Crystal record: Cs3KMn2F12 (P-4m2)

The starting structure is that of RbK3Mn2F12 (P-4m2), with K replaced by Cs, and Rb replaced by K.

Method
VASP relaxed the atoms and the lattice in PBE+U, with PBE PAW potentials (F, K_sv, Mn_pv, Cs_sv), a 520 eV cutoff, Gaussian smearing of 0.05 eV, U = 3.9 eV on Mn d and 4×4×3 k-points along the computed cell's own vectors. r2SCAN was run once at that geometry, with no U, from the same starting spins. The spins are collinear and spin–orbit coupling is left out, so no moment has an orbital part. An atom's moment is the part within a sphere round it, so the atoms' moments needn't add up to the cell's. In a test, such moments on V to Ni lay typically 0.2 to 0.4 μB from measured ordered moments. In a test, a search of spin orders like the one below ended with antiparallel spins for three in four known antiferromagnets, and with parallel ones for seven in eight ferromagnets.

Computing times, on virtual CPUs of a shared server
Method | k-points | Work | Runs | Total CPU time
PBE+U (VASP) | 4×4×3 | 1 cell of 18 atoms, relaxed | 3 | 69 min
r2SCAN (VASP) | 4×4×3 | 1 cell of 18 atoms, fixed geometry | 1 | 63 min
A total includes any relaxation, mostly from another method's geometry, and further runs for band edges, spin states, other properties or references, whose cells and meshes can differ.

The PBE+U formation energy is against the pure elements, each relaxed by the same method but with no U on Mn. It includes the fitted corrections of Wang et al. (2021) that the Materials Project uses: −0.462 eV for each F and −1.668 eV for each Mn. In a test on known compounds, such values lay typically 0.05 eV per atom from measured enthalpies, and over 0.18 in one case of ten. It doesn't show whether the crystal is stable against other compounds.

Results
Net spin moment of the 18-atom cell: PBE+U gives 6.00 μB, r2SCAN gives 6.00 μB
Formation energy: PBE+U gives −2.923 eV/atom
Volume: PBE+U gives 20.19 Å³ per atom

In PBE+U the state given has parallel spins, and a gap at the computed k-points. Its spins started with sizes of 5 μB on Mn. The crystal was first relaxed from a start with parallel spins, and one other pattern of signs was then tried at that geometry. The first state is the one given. The other had antiparallel spins that cancel, and lay within 1 meV per atom of Mn of it, above or below. So small a difference leaves the true order open. The relaxation kept the symmetry of the atoms and their starting spins. Any distortions of under 0.02 Å were then averaged out.

Structure
The crystal is tetragonal (P-4m2). Its 18-atom cell in POSCAR format:
Cs3KMn2F12
1.0
6.3642 0 0
0 6.3642 0
0 0 8.9741
F K Mn Cs
12 1 2 3
Direct
0.5 0 0.5348
0 0.5 0.0535
0.7927 0.7033 0.26
0.2967 0.2073 0.74
0.2073 0.7033 0.26
0.7033 0.2073 0.74
0.5 0 0.9465
0 0.5 0.4652
0.2073 0.2967 0.26
0.7033 0.7927 0.74
0.7927 0.2967 0.26
0.2967 0.7927 0.74
0.5 0.5 0.5
0.5 0 0.74
0 0.5 0.26
0 0 0
0.5 0.5 0
0 0 0.5

Spin moments in μB, in the same order of atoms:
PBE+U: 0.00 0.00 0.00 0.00 0.00 0.00 0.00 0.00 0.00 0.00 0.00 0.00 0.00 2.97 2.97 0.00 0.00 0.00
r2SCAN: 0.02 0.02 0.02 0.02 0.02 0.02 0.02 0.02 0.02 0.02 0.02 0.02 0.00 2.82 2.82 0.00 0.00 0.00